Relaxed structures: FePtPdCu

In FePtPdCu, every Pd atom was replaced by Ni, Zn, Ag or Au. Each began in the structure of FePtPdCu, and the atoms and the lattice relaxed within its symmetry.

FePtPdCu (I-4m2), spin-polarized, relaxed in LDA (GPAW):
{"group": "I-4m2", "cell": {"a": 3.836, "c": 7.008}, "sites": [["Cu", "2b", 0, 0, 0.5], ["Fe", "2a", 0, 0, 0], ["Pd", "2d", 0, 0.5, 0.75], ["Pt", "2c", 0, 0.5, 0.25]]}

FePtPdCu (I-4m2), spin-polarized, relaxed in vdW-DF2 (VASP):
{"group": "I-4m2", "cell": {"a": 4.106, "c": 7.218}, "sites": [["Cu", "2b", 0, 0, 0.5], ["Fe", "2a", 0, 0, 0], ["Pd", "2d", 0, 0.5, 0.75], ["Pt", "2c", 0, 0.5, 0.25]]}

FePtPdCu (I-4m2), spin-polarized, relaxed in MS2 (GPAW):
{"group": "I-4m2", "cell": {"a": 3.914, "c": 6.976}, "sites": [["Cu", "2b", 0, 0, 0.5], ["Fe", "2a", 0, 0, 0], ["Pd", "2d", 0, 0.5, 0.75], ["Pt", "2c", 0, 0.5, 0.25]]}

FePtNiCu (I-4m2), spin-polarized, relaxed in vdW-DF2 (VASP):
{"group": "I-4m2", "cell": {"a": 3.884, "c": 7.354}, "sites": [["Cu", "2b", 0, 0, 0.5], ["Fe", "2a", 0, 0, 0], ["Ni", "2d", 0, 0.5, 0.75], ["Pt", "2c", 0, 0.5, 0.25]]}

FePtZnCu (I-4m2), spin-polarized, relaxed in vdW-DF2 (VASP):
{"group": "I-4m2", "cell": {"a": 3.976, "c": 7.463}, "sites": [["Cu", "2b", 0, 0, 0.5], ["Fe", "2a", 0, 0, 0], ["Pt", "2c", 0, 0.5, 0.25], ["Zn", "2d", 0, 0.5, 0.75]]}

FePtAgCu (I-4m2), spin-polarized, relaxed in vdW-DF2 (VASP):
{"group": "I-4m2", "cell": {"a": 4.21, "c": 7.188}, "sites": [["Ag", "2d", 0, 0.5, 0.75], ["Cu", "2b", 0, 0, 0.5], ["Fe", "2a", 0, 0, 0], ["Pt", "2c", 0, 0.5, 0.25]]}

FePtAuCu (I-4m2), spin-polarized, relaxed in LDA (GPAW):
{"group": "I-4m2", "cell": {"a": 3.873, "c": 7.228}, "sites": [["Au", "2d", 0, 0.5, 0.75], ["Cu", "2b", 0, 0, 0.5], ["Fe", "2a", 0, 0, 0], ["Pt", "2c", 0, 0.5, 0.25]]}

FePtAuCu (I-4m2), spin-polarized, relaxed in vdW-DF2 (VASP):
{"group": "I-4m2", "cell": {"a": 4.171, "c": 7.38}, "sites": [["Au", "2d", 0, 0.5, 0.75], ["Cu", "2b", 0, 0, 0.5], ["Fe", "2a", 0, 0, 0], ["Pt", "2c", 0, 0.5, 0.25]]}

FePtAuCu (I-4m2), spin-polarized, relaxed in MS2 (GPAW):
{"group": "I-4m2", "cell": {"a": 3.937, "c": 7.239}, "sites": [["Au", "2d", 0, 0.5, 0.75], ["Cu", "2b", 0, 0, 0.5], ["Fe", "2a", 0, 0, 0], ["Pt", "2c", 0, 0.5, 0.25]]}

FePtNiCu (I-4m2), held on the lattice of FePtPdCu, spin-polarized, relaxed in PBEsol (VASP):
{"group": "I-4m2", "cell": {"a": 3.887, "c": 7.021}, "sites": [["Cu", "2b", 0, 0, 0.5], ["Fe", "2a", 0, 0, 0], ["Ni", "2d", 0, 0.5, 0.75], ["Pt", "2c", 0, 0.5, 0.25]]}

FePtNiCu (I-4m2), held on the lattice of FePtPdCu, spin-polarized, relaxed in vdW-DF2 (VASP):
{"group": "I-4m2", "cell": {"a": 4.106, "c": 7.218}, "sites": [["Cu", "2b", 0, 0, 0.5], ["Fe", "2a", 0, 0, 0], ["Ni", "2d", 0, 0.5, 0.75], ["Pt", "2c", 0, 0.5, 0.25]]}
